BeAl2Ni3 (P-3m1)

This crystal was derived from BeNi (Pm-3m) by replacing 66.7% of the Be by Al in an ordered pattern.

We optimised the atoms and lattice with plane-wave PBE in VASP, keeping the symmetry. For comparison we relaxed it with the machine-learned potential SevenNet-0.

Computing times, on virtual CPUs of a shared server
Method | k-points | One run
PBE (VASP) | 11×11×8 | 1.9 min on 1 CPU
SevenNet-0 | n/a | under 1 s on 1 CPU
One run is the wall time to compute the 6-atom cell from scratch, at fixed geometry with those k-points, plus any analysis of its bands, orbitals and charges, which differs between methods.

The properties listed below are for a state with no moment on Ni. The plasma energy is the unscreened one, from the bands' slopes on the Fermi surface, which was sampled on a fine grid of its own, and not on the k-mesh. It is not the plasmon's energy, which is shifted by transitions between bands. Among metals that have been measured, Drude fits to optical data mostly come within 10% of such values for simple and noble metals. They are up to about 40% lower for transition metals and their compounds, and lower still for strongly correlated ones. The mean over directions is a root mean square. The product ρλ of resistivity and mean free path follows from the Fermi surface alone, which was sampled on a fine grid of its own, and not on the k-mesh. It assumes one mean free path λ for all electrons, and gives neither ρ nor λ by itself. The smaller it is, the less resistivity a thin film's or wire's surfaces add. As a guide to real films it is rough: among metals that have been measured, fits to resistivity against thickness match it for some, and are larger for most, at times tenfold. The mean over directions is a harmonic one.

{"space_group": "P-3m1 (No. 164)", "abc_angstrom": [3.977, 3.977, 4.893], "angles": [90, 90, 120], "sites": [["Al", "2d", 0.6667, 0.3333, 0.3263], ["Be", "1a", 0, 0, 0], ["Ni", "1b", 0, 0, 0.5], ["Ni", "2d", 0.3333, 0.6667, 0.1604]]}

Method | Formation energy (eV/atom) | Volume per atom (Å³) | Drude plasma energy (mean over directions), in eV | Resistivity times mean free path, ρλ (mean over directions), in 10⁻¹⁶ Ω m²
PBE | −0.549 | 11.17 | 7.09 | 6.75
SevenNet-0 | −0.590 | 11.08 | n/a | n/a

It has no band gap in PBE, and the states at the Fermi level are mainly Ni d.

At 0 K, PBE finds no imaginary vibration at the zone centre. Its PBE energy of mixing from BeNi and AlNi in the Pm-3m structure is +50 meV/atom.